Relaxed structures from a DFT study of interstitial F in HfSiO4 (I41/amd)

They can include metastable forms and reference structures, such as a clean host or a free molecule. Learned potentials proposed many of the starting structures, and made any amorphous part.

A periodic cell (FHf16O64Si16, charge -1), relaxed in r2SCAN:
97
Lattice="6.5812 -6.5812 5.9708 6.5812 6.5812 5.9708 -6.5812 -6.5812 5.9708" pbc="T T T"
O 1.208 -1.585 2.641
O -1.227 -1.701 2.669
Si -0.001 -1.647 3.733
Hf 3.311 1.651 3.738
O 3.266 -2.842 4.13
O 3.275 -0.413 4.149
O 0.025 -2.865 4.812
O -0.021 -0.436 4.818
Hf -0.04 -4.934 5.236
Si 3.283 -1.639 5.221
O -4.449 -4.834 5.475
O -2.096 -4.924 5.64
O 2.051 -4.935 5.643
O 4.466 -4.87 5.584
O 4.512 1.654 5.638
O 2.078 1.637 5.669
O 2.073 -1.639 6.307
O 4.51 -1.647 6.291
Si -3.363 -5.009 6.741
Si 3.286 -4.93 6.705
Hf 6.581 -1.671 6.719
Hf -0.001 -1.642 6.714
Si 3.3 1.644 6.725
Hf 6.552 4.97 6.723
O 0.009 -6.152 7.145
O 6.115 -6.192 7.128
O -0.007 -3.713 7.138
O 6.596 -3.746 7.117
O 6.58 0.42 7.133
O 6.585 2.869 7.131
F -4.94 -5.649 7.453
O -2.834 -6.188 7.802
O 3.282 -6.152 7.78
O -3.306 -3.745 7.808
O 3.298 -3.713 7.788
O 3.318 0.419 7.792
O 3.296 2.866 7.795
Hf -3.262 -8.192 8.204
Hf 3.297 -8.222 8.205
Si 6.652 -5.012 8.182
Si 0.006 -4.929 8.221
Hf 3.292 -1.642 8.211
Si 6.585 1.646 8.205
O -1.202 -8.274 8.629
O 1.228 -8.222 8.627
O 5.366 -1.659 8.619
O -1.218 -1.645 8.635
O 1.218 -1.639 8.619
O 7.797 -1.649 8.625
O -1.174 -4.87 9.34
O 1.241 -4.935 9.283
O 5.388 -4.921 9.287
O 7.8 1.646 9.283
O 5.374 1.653 9.29
O 7.743 -4.845 9.444
Si 0.012 -8.228 9.704
Hf 3.332 -4.933 9.688
Si 0.008 -1.638 9.705
Si 6.579 -1.642 9.706
Hf 3.3 1.665 9.702
Hf 9.856 1.656 9.699
O 3.309 -9.412 10.086
O 3.3 -6.995 10.121
O 3.267 -2.863 10.114
O 9.865 -2.863 10.112
O 3.31 -0.435 10.108
O 9.871 -0.427 10.117
O 0.005 -9.444 10.782
O 0.001 -7.008 10.778
O 0.025 -2.842 10.796
O 6.566 -2.832 10.808
O 0.018 -0.413 10.778
O 6.574 -0.414 10.775
Hf -0.018 -11.511 11.187
Si 3.294 -8.223 11.19
Hf 0.016 -4.925 11.198
Hf 6.574 -4.917 11.192
Si 3.292 -1.646 11.193
Si 9.86 -1.648 11.191
O 2.073 -4.935 11.612
O 4.499 -4.928 11.606
O 2.075 -8.23 12.269
O 4.505 -8.241 12.278
O 4.518 -1.697 12.257
O 11.074 -1.694 12.266
O 2.083 -1.586 12.285
O 8.644 -1.642 12.269
Si 3.288 -4.935 12.69
Hf 6.577 -1.641 12.689
O 6.555 -6.162 13.103
O 6.576 -3.714 13.101
O 3.292 -6.16 13.763
O 3.289 -3.713 13.764
Hf 3.291 -8.252 14.177
Si 6.573 -4.938 14.169
O 7.795 -4.946 15.225
O 5.36 -4.928 15.258

A periodic cell (FHf16O64Si16, charge +1), relaxed in r2SCAN:
97
Lattice="6.5812 -6.5812 5.9708 6.5812 6.5812 5.9708 -6.5812 -6.5812 5.9708" pbc="T T T"
O -1.217 -1.686 2.702
O 1.211 -1.722 2.696
Si 0.001 -1.652 3.779
Hf 3.306 1.663 3.761
O 3.313 -2.848 4.146
O 3.297 -0.413 4.152
O 0.011 -0.406 4.813
O -0.01 -2.861 4.853
Si 3.308 -1.633 5.226
Hf -0.013 -4.938 5.257
O 4.515 -4.837 5.646
O -4.56 -4.959 5.662
O -2.108 -4.941 5.652
O 2.075 -4.93 5.665
O 4.518 1.64 5.662
O 2.081 1.664 5.676
O 2.086 -1.633 6.285
O 4.521 -1.632 6.315
Si -3.324 -4.929 6.733
Si 3.307 -4.917 6.731
Hf 0.013 -1.657 6.699
Hf 6.59 -1.632 6.736
Si 3.3 1.649 6.745
Hf 6.551 4.774 6.853
O -0.011 -6.149 7.145
O 6.589 -3.794 7.095
O -0.039 -3.733 7.125
O 6.578 2.786 7.147
O 6.583 0.391 7.162
F 6.658 -6.237 7.609
O -3.339 -6.133 7.826
O 3.338 -6.145 7.804
O -3.303 -3.705 7.805
O 3.308 -3.718 7.827
O 3.28 0.428 7.819
O 3.324 2.858 7.83
Hf -3.292 -8.217 8.222
Hf 3.263 -8.231 8.24
Si -0.008 -4.932 8.218
Hf 3.317 -1.654 8.208
Si 6.593 -4.783 8.347
Si 6.585 1.587 8.253
O 1.254 -1.856 8.521
O -1.227 -8.195 8.628
O 1.202 -8.204 8.629
O -1.197 -1.667 8.635
O 5.385 -1.685 8.629
O 7.803 -1.665 8.65
O -1.213 -4.912 9.31
O 1.208 -4.914 9.299
O 5.353 -4.846 9.348
O 5.365 1.633 9.316
O 7.798 1.632 9.322
O 7.815 -4.803 9.369
Si 0.076 -1.775 9.606
Si -0.012 -8.166 9.697
Hf 3.275 -4.923 9.733
Si 6.585 -1.642 9.728
Hf 3.301 1.654 9.716
Hf 9.864 1.654 9.731
O 3.282 -7.001 10.13
O 9.899 -2.851 10.141
O 3.283 -0.431 10.109
O 3.285 -9.437 10.15
O 3.257 -2.859 10.155
O 9.905 -0.422 10.168
O 0.536 -0.327 10.295
O -0.028 -9.364 10.798
O 0.001 -6.97 10.79
O -0.008 -2.811 10.834
O 6.566 -2.844 10.816
O 6.565 -0.419 10.794
Hf 0.009 -11.376 11.066
Si 3.291 -8.212 11.219
Hf 0.001 -4.948 11.206
Si 3.245 -1.626 11.216
Si 9.877 -1.65 11.239
Hf 6.58 -4.914 11.253
O 4.5 -4.959 11.643
O 2.062 -4.938 11.635
O 2.068 -8.22 12.294
O 4.509 -8.198 12.296
O 2.016 -1.605 12.299
O 4.465 -1.622 12.295
O 8.635 -1.639 12.29
O 11.048 -1.733 12.376
Si 3.282 -4.94 12.716
Hf 6.558 -1.63 12.687
O 6.635 -6.156 13.142
O 6.531 -3.706 13.085
O 3.281 -6.15 13.807
O 3.277 -3.714 13.783
Hf 3.299 -8.221 14.209
Si 6.596 -4.904 14.168
O 7.819 -4.717 15.219
O 5.385 -4.925 15.259
O 6.124 -6.843 17.357

A periodic cell (FHf16O64Si16, charge +3), relaxed in r2SCAN:
97
Lattice="6.5812 -6.5812 5.9708 6.5812 6.5812 5.9708 -6.5812 -6.5812 5.9708" pbc="T T T"
O -1.187 -1.637 2.587
O 1.242 -1.658 2.682
Si -0.011 -1.627 3.74
Hf 3.335 1.624 3.73
O 3.319 -2.841 4.155
O 3.313 -0.419 4.164
O -0.017 -2.837 4.819
O -0.003 -0.4 4.798
Hf 0.029 -4.91 5.247
Si 3.3 -1.635 5.246
O -4.517 -4.95 5.65
O -2.064 -4.934 5.635
O 2.123 -4.919 5.643
O 4.538 1.702 5.646
O 4.583 -4.847 5.657
O 2.1 1.656 5.664
O 2.083 -1.632 6.324
O 4.519 -1.637 6.324
Si -3.276 -4.931 6.717
Si 3.341 -4.907 6.715
Hf 0.012 -1.619 6.709
Hf 6.583 -1.595 6.741
Si 3.321 1.67 6.73
Hf 6.794 4.785 6.822
O 0.028 -6.12 7.138
O 0.035 -3.678 7.149
O 6.617 -3.72 7.1
O 6.594 0.434 7.145
O 6.632 2.832 7.149
F 6.79 -6.119 7.316
O 3.393 -6.185 7.748
O -3.283 -6.143 7.809
O -3.266 -3.706 7.776
O 3.3 -3.726 7.831
O 3.322 0.461 7.819
O 3.341 2.911 7.798
Hf -3.234 -8.212 8.246
Si 0.032 -4.903 8.216
Hf 3.313 -1.627 8.214
Si 6.611 1.621 8.245
Hf 3.23 -8.231 8.343
Si 6.638 -4.775 8.298
O -1.198 -8.179 8.626
O 1.22 -8.168 8.649
O 5.373 -1.64 8.635
O 7.796 -1.627 8.622
O -1.23 -1.626 8.675
O 1.227 -1.586 8.662
O -1.178 -4.893 9.304
O 1.252 -4.932 9.296
O 5.388 -4.903 9.282
O 7.842 -4.869 9.333
O 5.39 1.657 9.305
O 7.824 1.659 9.313
Si -0.002 -8.147 9.707
Hf 3.316 -4.894 9.737
Si 0.004 -1.635 9.708
Si 6.586 -1.619 9.713
Hf 3.341 1.641 9.719
Hf 9.882 1.687 9.701
O 3.286 -9.422 10.142
O 3.305 -6.994 10.127
O 9.749 -2.889 10.053
O 3.308 -2.84 10.128
O 3.314 -0.412 10.124
O 9.834 -0.415 10.118
O 0.021 -9.367 10.773
O -0.004 -6.965 10.803
O 0.049 -2.818 10.822
O 6.616 -2.834 10.796
O 0.045 -0.384 10.83
O 6.622 -0.409 10.799
Hf 0.037 -11.335 11.101
Si 9.636 -1.677 11.063
Si 3.3 -8.201 11.224
Hf 0.028 -4.947 11.2
Hf 6.614 -4.914 11.233
Si 3.345 -1.625 11.197
O 2.095 -4.906 11.622
O 4.531 -4.907 11.614
O 11.117 -1.917 12.009
O 11.624 -0.655 12.123
O 2.074 -8.198 12.283
O 4.519 -8.198 12.289
O 2.139 -1.62 12.301
O 4.543 -1.623 12.285
O 8.696 -1.634 12.339
Si 3.318 -4.912 12.7
Hf 6.567 -1.611 12.696
O 6.595 -6.133 13.108
O 6.612 -3.684 13.111
O 3.316 -6.128 13.779
O 3.31 -3.692 13.779
Hf 3.289 -8.213 14.134
Si 6.6 -4.91 14.168
O 5.397 -4.899 15.266
O 7.817 -4.9 15.26

A periodic cell (FHf16O64Si16, atomic moments summing to 0.9 μB), relaxed in r2SCAN:
97
Lattice="6.5812 -6.5812 5.9708 6.5812 6.5812 5.9708 -6.5812 -6.5812 5.9708" pbc="T T T"
O 1.191 -1.586 2.623
O -1.212 -2.064 2.653
Si -0.003 -1.618 3.738
Hf 3.287 1.634 3.717
O 3.28 -2.864 4.124
O 3.301 -0.435 4.141
O 0.047 -2.862 4.811
O 0.103 -0.476 4.921
Hf 0.011 -4.927 5.206
Si 3.303 -1.656 5.216
O -4.473 -4.939 5.604
O -2.055 -4.934 5.631
O 2.08 -4.949 5.613
O 4.512 -4.934 5.637
O 2.088 1.644 5.632
O 4.517 1.641 5.63
O 2.109 -1.664 6.317
O 4.528 -1.664 6.287
Si -3.278 -4.943 6.704
Si 3.284 -4.938 6.702
Hf 0.025 -1.657 6.712
Hf 6.593 -1.669 6.713
Si 3.304 1.636 6.71
Hf 6.616 4.913 6.666
O 6.672 -6.122 7.004
O 0.01 -6.164 7.124
O 0.009 -3.734 7.119
O 6.633 -3.73 7.107
O 6.587 0.41 7.12
O 6.634 2.835 7.089
O -3.279 -6.164 7.778
O 3.263 -6.149 7.791
O -3.299 -3.734 7.794
O 3.26 -3.724 7.781
O 3.307 0.419 7.785
O 3.28 2.855 7.783
Hf -3.295 -8.233 8.2
Hf 3.256 -8.245 8.206
Si 6.585 -4.972 8.177
Si -0.003 -4.946 8.198
Hf 3.305 -1.657 8.197
Si 6.599 1.635 8.19
O -1.221 -8.232 8.612
O 1.207 -8.244 8.603
O -1.213 -1.67 8.606
O 1.231 -1.66 8.611
O 5.379 -1.663 8.619
O 7.815 -1.652 8.623
F 5.528 -6.635 8.945
O 7.777 -5.015 9.292
O -1.219 -4.947 9.278
O 1.21 -4.937 9.284
O 5.372 -4.585 9.262
O 5.379 1.647 9.268
O 7.814 1.638 9.269
Si -0.006 -8.234 9.691
Hf 3.267 -4.935 9.686
Si 0.007 -1.66 9.676
Si 6.598 -1.652 9.698
Hf 3.303 1.638 9.694
Hf 9.884 1.638 9.688
O 3.257 -9.458 10.11
O 3.259 -7.033 10.097
O 3.283 -2.874 10.107
O 9.888 -2.87 10.121
O 3.308 -0.436 10.103
O 9.89 -0.436 10.107
O 0.005 -0.445 10.744
O 0.008 -9.446 10.77
O 0.009 -7.016 10.764
O 0.008 -2.871 10.766
O 6.632 -2.852 10.798
O 6.586 -0.428 10.769
Hf 0.025 -11.521 11.18
Si 3.282 -8.242 11.188
Hf 0.007 -4.956 11.187
Hf 6.61 -4.931 11.218
Si 3.306 -1.654 11.178
Si 9.892 -1.645 11.193
O 2.092 -4.953 11.587
O 4.523 -4.979 11.577
O 4.513 -8.243 12.25
O 2.079 -8.23 12.277
O 2.089 -1.659 12.255
O 4.517 -1.656 12.259
O 8.674 -1.645 12.273
O 11.105 -1.621 12.287
Si 3.31 -4.954 12.668
Hf 6.584 -1.644 12.673
O 6.586 -6.153 13.116
O 6.588 -3.728 13.093
O 3.306 -3.727 13.738
O 3.306 -6.163 13.755
Hf 3.302 -8.235 14.168
Si 6.587 -4.937 14.184
O 7.811 -4.938 15.25
O 5.369 -4.928 15.256

A periodic cell (FHf16O64Si16, charge +2, atomic moments summing to 0.9 μB), relaxed in r2SCAN:
97
Lattice="6.5812 -6.5812 5.9708 6.5812 6.5812 5.9708 -6.5812 -6.5812 5.9708" pbc="T T T"
O -1.218 -1.716 2.713
O 1.214 -1.703 2.71
Si -0.002 -1.653 3.789
Hf 3.3 1.659 3.757
O 3.308 -0.418 4.15
O 3.328 -2.856 4.166
O -0.006 -0.409 4.823
O 0.003 -2.867 4.854
Si 3.309 -1.63 5.234
Hf -0.003 -4.946 5.273
O -4.575 -4.934 5.662
O -2.115 -4.946 5.651
O 2.109 -4.941 5.656
O 4.568 -4.925 5.66
O 2.079 1.645 5.672
O 4.518 1.641 5.666
O 2.085 -1.619 6.295
O 4.524 -1.624 6.322
Si -3.331 -4.933 6.732
Si 3.328 -4.933 6.733
Hf 0.003 -1.662 6.677
Si 3.297 1.648 6.745
Hf 6.583 -1.602 6.757
Hf 6.575 4.723 6.911
O 0.001 -6.158 7.147
O 6.583 -3.769 7.107
O -0.019 -3.742 7.114
O 6.582 0.395 7.167
O 6.582 2.77 7.172
F 6.543 -6.238 7.6
O -3.348 -6.145 7.815
O 3.345 -6.145 7.819
O -3.325 -3.712 7.805
O 3.332 -3.714 7.806
O 3.279 0.435 7.833
O 3.329 2.872 7.816
Hf -3.276 -8.218 8.232
Hf 3.271 -8.22 8.238
Si -0.004 -4.938 8.214
Hf 3.315 -1.654 8.209
Si 6.575 -4.783 8.347
Si 6.582 1.573 8.275
O 1.243 -1.879 8.541
O -1.217 -8.18 8.617
O 1.213 -8.187 8.62
O -1.231 -1.812 8.578
O 5.372 -1.658 8.648
O 7.792 -1.657 8.648
O -1.212 -4.895 9.304
O 1.207 -4.886 9.3
O 5.364 1.617 9.332
O 7.798 1.619 9.335
O 5.349 -4.819 9.364
O 7.808 -4.843 9.354
Si 0.018 -1.958 9.548
Si -0.003 -8.107 9.677
Hf 3.276 -4.921 9.735
Si 6.582 -1.643 9.734
Hf 3.3 1.659 9.72
Hf 9.861 1.653 9.721
O 3.263 -9.436 10.142
O 3.276 -6.999 10.126
O 3.265 -2.856 10.146
O 9.896 -2.857 10.144
O 0.147 -0.351 10.12
O 3.196 -0.428 10.13
O 9.953 -0.427 10.138
O -0.015 -9.284 10.8
O 0.004 -6.934 10.782
O 6.585 -2.848 10.815
O 6.579 -0.424 10.805
O -0.009 -2.823 10.874
Hf 0.005 -11.212 11.075
Si 3.278 -8.211 11.211
Hf -0.001 -4.957 11.219
Si 3.249 -1.639 11.221
Si 9.904 -1.642 11.223
Hf 6.579 -4.912 11.257
O -0.038 -0.198 11.456
O 2.061 -4.933 11.637
O 4.501 -4.949 11.649
O 2.057 -8.211 12.292
O 4.499 -8.201 12.28
O 11.126 -1.652 12.317
O 2.021 -1.644 12.308
O 4.476 -1.625 12.289
O 8.679 -1.631 12.293
Si 3.281 -4.935 12.718
Hf 6.579 -1.634 12.677
O 6.563 -3.706 13.084
O 6.601 -6.172 13.174
O 3.289 -6.149 13.805
O 3.262 -3.711 13.79
Hf 3.269 -8.232 14.188
Si 6.586 -4.899 14.172
O 7.801 -4.753 15.248
O 5.374 -4.832 15.263

A periodic cell (FHf16O64Si16, charge -1), relaxed in r2SCAN:
97
Lattice="6.5812 -6.5812 5.9708 6.5812 6.5812 5.9708 -6.5812 -6.5812 5.9708" pbc="T T T"
O -1.209 -1.651 2.641
O 1.219 -1.656 2.643
Si 0.005 -1.647 3.725
Hf 3.284 1.676 3.715
O 3.31 -2.858 4.134
O 3.297 -0.428 4.14
O 0.001 -2.846 4.817
O 0.009 -0.425 4.798
Hf 0.006 -4.93 5.197
Si 3.294 -1.646 5.217
O 4.436 1.856 5.429
O -4.51 -4.934 5.633
O -2.073 -4.946 5.649
O 2.084 -4.929 5.631
O 4.51 -4.931 5.636
O 2.104 1.625 5.638
O 2.066 -1.686 6.279
O 4.5 -1.612 6.312
Si -3.292 -4.941 6.711
Si 3.295 -4.938 6.713
Hf 0.004 -1.648 6.71
Hf 6.618 -1.616 6.724
Si 3.395 1.586 6.718
Hf 6.586 4.907 6.71
O 0.03 -6.165 7.116
O 6.585 -6.162 7.123
O 0.01 -3.721 7.117
O 6.582 -3.72 7.125
O 7.109 0.372 7.146
O 6.578 2.823 7.111
F 4.996 0.891 7.291
O -3.306 -6.166 7.777
O 3.294 -6.164 7.784
O -3.286 -3.721 7.782
O 3.291 -3.72 7.791
O 2.907 0.407 7.815
O 3.341 2.829 7.807
Hf 3.297 -8.256 8.198
Hf -3.286 -8.224 8.206
Si 0.015 -4.943 8.186
Si 6.58 -4.941 8.199
Hf 3.268 -1.616 8.199
Si 6.547 1.551 8.169
O -1.211 -8.222 8.614
O 1.221 -8.221 8.635
O 1.205 -1.687 8.618
O 7.809 -1.716 8.631
O -1.225 -1.649 8.622
O 5.379 -1.586 8.608
O -1.208 -4.957 9.24
O 1.221 -4.937 9.28
O 5.365 -4.942 9.275
O 7.791 -4.935 9.284
O 7.782 1.676 9.296
O 5.414 1.647 9.39
Si -0.007 -8.216 9.704
Hf 3.309 -4.932 9.697
Si 6.589 -1.66 9.699
Si -0.006 -1.647 9.695
Hf 3.272 1.64 9.694
Hf 9.841 1.65 9.682
O 3.308 -9.449 10.099
O 3.296 -7.016 10.112
O 3.321 -2.846 10.093
O 9.83 -2.815 10.059
O 3.3 -0.423 10.118
O 9.864 -0.409 10.12
O -0.015 -9.421 10.79
O -0.033 -6.992 10.784
O 0.011 -2.862 10.772
O 6.562 -2.874 10.778
O 6.618 -0.45 10.783
O 0.003 -0.43 10.771
Hf -0.009 -11.506 11.189
Si 3.308 -8.238 11.182
Hf 0.015 -4.923 11.18
Hf 6.629 -4.945 11.204
Si 3.302 -1.647 11.188
Si 9.87 -1.643 11.18
O 2.122 -4.868 11.545
O 4.536 -4.941 11.607
O 2.094 -8.285 12.255
O 4.522 -8.226 12.261
O 2.079 -1.654 12.26
O 8.665 -1.671 12.276
O 11.093 -1.654 12.253
O 4.514 -1.645 12.27
Si 3.3 -4.931 12.668
Hf 6.588 -1.648 12.68
O 6.578 -6.158 13.113
O 6.596 -3.719 13.102
O 3.31 -6.151 13.746
O 3.289 -3.714 13.751
Hf 3.285 -8.221 14.163
Si 6.578 -4.934 14.185
O 5.348 -4.931 15.25
O 7.761 -4.879 15.3

A periodic cell (FHf16O64Si16, charge -1), relaxed in r2SCAN:
97
Lattice="6.5812 -6.5812 5.9708 6.5812 6.5812 5.9708 -6.5812 -6.5812 5.9708" pbc="T T T"
O 1.2 -1.982 2.576
O -1.181 -1.537 2.642
F 0.97 -0.006 3.558
Hf 3.245 1.664 3.705
Si 0.052 -1.495 3.751
O 3.372 -0.441 4.119
O 3.299 -2.87 4.159
O 0.059 -2.805 4.8
O -0.484 -0.515 5.045
Hf 0.004 -4.876 5.203
Si 3.286 -1.635 5.216
O 4.497 -4.955 5.635
O -4.5 -4.882 5.628
O -2.072 -4.94 5.634
O 2.069 -4.925 5.633
O 2.046 1.606 5.608
O 4.473 1.648 5.614
O 2.046 -1.585 6.271
O 4.482 -1.633 6.315
Si -3.29 -4.924 6.712
Si 3.283 -4.928 6.713
Hf -0.077 -1.636 6.723
Hf 6.556 -1.625 6.709
Si 3.265 1.652 6.697
Hf 6.593 4.934 6.749
O -0.003 -6.141 7.127
O 6.675 -6.094 7.136
O -0.009 -3.716 7.122
O 6.49 -3.685 7.071
O 6.555 0.437 7.128
O 6.501 2.842 7.077
O -3.358 -6.142 7.793
O 3.277 -6.134 7.805
O -3.249 -3.719 7.797
O 3.284 -3.706 7.787
O 3.279 0.452 7.794
O 3.273 2.879 7.768
Hf -3.327 -8.245 8.201
Hf 3.316 -8.206 8.22
Si -0.009 -4.928 8.205
Si 6.629 -4.851 8.208
Hf 3.269 -1.628 8.198
Si 6.567 1.666 8.195
O -1.217 -8.232 8.595
O 1.226 -8.204 8.624
O -1.23 -1.615 8.643
O 1.215 -1.635 8.634
O 5.341 -1.627 8.626
O 7.773 -1.616 8.624
O 7.819 -4.412 9.227
O 5.394 -4.953 9.281
O -1.233 -4.918 9.278
O 1.209 -4.92 9.286
O 5.358 1.686 9.284
O 7.797 1.652 9.259
Si -0.009 -8.209 9.682
Hf 3.295 -4.926 9.703
Si -0.004 -1.621 9.711
Si 6.558 -1.63 9.711
Hf 3.285 1.669 9.698
Hf 9.868 1.651 9.693
O 3.31 -9.421 10.099
O 3.276 -6.995 10.145
O 3.287 -2.846 10.104
O 9.91 -2.844 10.128
O 3.283 -0.406 10.107
O 9.858 -0.414 10.117
O -0.021 -9.424 10.759
O -0.03 -6.993 10.765
O -0.011 -2.846 10.778
O 6.501 -2.819 10.821
O 0.006 -0.405 10.789
O 6.577 -0.392 10.771
Hf -0.005 -11.495 11.202
Si 3.27 -8.228 11.209
Hf 6.555 -4.983 11.167
Hf -0.029 -4.92 11.185
Si 3.287 -1.627 11.181
Si 9.878 -1.626 11.201
O 2.057 -4.92 11.612
O 4.489 -4.89 11.593
O 2.067 -1.634 12.25
O 2.021 -8.224 12.254
O 4.484 -1.611 12.276
O 8.656 -1.633 12.271
O 11.09 -1.61 12.285
O 4.41 -8.337 12.361
Si 3.284 -4.934 12.679
Hf 6.568 -1.635 12.675
O 6.607 -6.14 13.138
O 6.583 -3.713 13.089
O 3.29 -6.159 13.748
O 3.319 -3.729 13.765
Hf 3.261 -8.237 14.191
Si 6.584 -4.91 14.184
O 5.364 -4.925 15.262
O 7.8 -4.895 15.265
